Relaxed structures: Al5PAs3Sb

One point defect at a time was put into Al5PAs3Sb: As vacancy (site 1 of 3); Sb-on-As antisite (site 2 of 3); Sb-on-Al antisite (site 5 of 5). The perfect cell has 70 atoms. Its lattice was held, and the atoms relaxed.

A neutral As vacancy (site 1 of 3) in Al5PAs3Sb (R3m), 70-atom cell, spin-polarized, relaxed in PBEsol:
{"group": "R3", "cell": {"a": 10.713, "c": 49.698}, "sites": [["Al", "3a", 0, 0, 0.1078], ["Al", "3a", 0, 0, 0.3043], ["Al", "3a", 0, 0, 0.5062], ["Al", "3a", 0, 0, 0.7126], ["Al", "3a", 0, 0, 0.8893], ["Al", "9b", 0.0446, 0.8068, 0.3792], ["Al", "9b", 0.045, 0.8147, 0.9677], ["Al", "9b", 0.0468, 0.8075, 0.5721], ["Al", "9b", 0.047, 0.8106, 0.7751], ["Al", "9b", 0.0513, 0.8112, 0.1732], ["Al", "9b", 0.1378, 0.4281, 0.1086], ["Al", "9b", 0.1429, 0.4265, 0.3038], ["Al", "9b", 0.1429, 0.4283, 0.7125], ["Al", "9b", 0.1456, 0.4276, 0.9054], ["Al", "9b", 0.1565, 0.4467, 0.5107], ["As", "3a", 0, 0, 0.2552], ["As", "3a", 0, 0, 0.4569], ["As", "9b", 0.044, 0.82, 0.9179], ["As", "9b", 0.0491, 0.81, 0.1237], ["As", "9b", 0.0498, 0.8101, 0.5227], ["As", "9b", 0.1416, 0.4274, 0.2545], ["As", "9b", 0.1461, 0.4276, 0.856], ["As", "9b", 0.1471, 0.4341, 0.4599], ["P", "3a", 0, 0, 0.0599], ["P", "9b", 0.0479, 0.8099, 0.727], ["P", "9b", 0.1399, 0.4291, 0.0603], ["Sb", "3a", 0, 0, 0.6591], ["Sb", "9b", 0.0403, 0.8016, 0.3251], ["Sb", "9b", 0.1429, 0.4299, 0.6587]]}

A neutral Sb-on-As antisite (site 2 of 3) in Al5PAs3Sb (R3m), 70-atom cell, relaxed in PBEsol:
{"group": "R3", "cell": {"a": 10.713, "c": 49.698}, "sites": [["Al", "3a", 0, 0, 0.1911], ["Al", "3a", 0, 0, 0.393], ["Al", "3a", 0, 0, 0.5898], ["Al", "3a", 0, 0, 0.7951], ["Al", "3a", 0, 0, 0.9978], ["Al", "9b", 0.0441, 0.808, 0.0596], ["Al", "9b", 0.0477, 0.8096, 0.4588], ["Al", "9b", 0.0479, 0.8096, 0.6645], ["Al", "9b", 0.0481, 0.8082, 0.8582], ["Al", "9b", 0.0495, 0.8105, 0.2565], ["Al", "9b", 0.1326, 0.4147, 0.3922], ["Al", "9b", 0.1423, 0.4288, 0.7922], ["Al", "9b", 0.1425, 0.429, 0.1911], ["Al", "9b", 0.1432, 0.4285, 0.5898], ["Al", "9b", 0.1446, 0.4287, 0.9974], ["As", "3a", 0, 0, 0.1416], ["As", "3a", 0, 0, 0.5404], ["As", "9b", 0.0438, 0.8088, 0.4093], ["As", "9b", 0.0484, 0.8075, 0.8089], ["As", "9b", 0.0493, 0.811, 0.2073], ["As", "9b", 0.1423, 0.4321, 0.7427], ["As", "9b", 0.1431, 0.4289, 0.1416], ["As", "9b", 0.1432, 0.4287, 0.5405], ["P", "3a", 0, 0, 0.3452], ["P", "9b", 0.0469, 0.8092, 0.0119], ["P", "9b", 0.1409, 0.4259, 0.3446], ["Sb", "3a", 0, 0, 0.7427], ["Sb", "3a", 0, 0, 0.9446], ["Sb", "9b", 0.0476, 0.8099, 0.6113], ["Sb", "9b", 0.1441, 0.428, 0.9444]]}

A neutral Sb-on-Al antisite (site 5 of 5) in Al5PAs3Sb (R3m), 70-atom cell, relaxed in PBEsol:
{"group": "R3", "cell": {"a": 10.713, "c": 49.698}, "sites": [["Al", "3a", 0, 0, 0.1612], ["Al", "3a", 0, 0, 0.3632], ["Al", "3a", 0, 0, 0.5694], ["Al", "3a", 0, 0, 0.9643], ["Al", "9b", 0.0394, 0.8081, 0.4288], ["Al", "9b", 0.0469, 0.8096, 0.03], ["Al", "9b", 0.0481, 0.8099, 0.6312], ["Al", "9b", 0.0493, 0.811, 0.2364], ["Al", "9b", 0.0494, 0.8056, 0.8287], ["Al", "9b", 0.1402, 0.4247, 0.3631], ["Al", "9b", 0.1403, 0.4352, 0.7623], ["Al", "9b", 0.1431, 0.4296, 0.1612], ["Al", "9b", 0.1432, 0.4289, 0.5691], ["Al", "9b", 0.1436, 0.4279, 0.9644], ["As", "3a", 0, 0, 0.1119], ["As", "3a", 0, 0, 0.3138], ["As", "3a", 0, 0, 0.7098], ["As", "9b", 0.0462, 0.8089, 0.3794], ["As", "9b", 0.0467, 0.8094, 0.9806], ["As", "9b", 0.0566, 0.7857, 0.78], ["As", "9b", 0.14, 0.4333, 0.1119], ["As", "9b", 0.1424, 0.4275, 0.3138], ["As", "9b", 0.1424, 0.4292, 0.7129], ["P", "3a", 0, 0, 0.9166], ["P", "9b", 0.0479, 0.8098, 0.5834], ["P", "9b", 0.1434, 0.4274, 0.9168], ["Sb", "3a", 0, 0, 0.5162], ["Sb", "3a", 0, 0, 0.7644], ["Sb", "9b", 0.0515, 0.8136, 0.1834], ["Sb", "9b", 0.1438, 0.429, 0.5158]]}
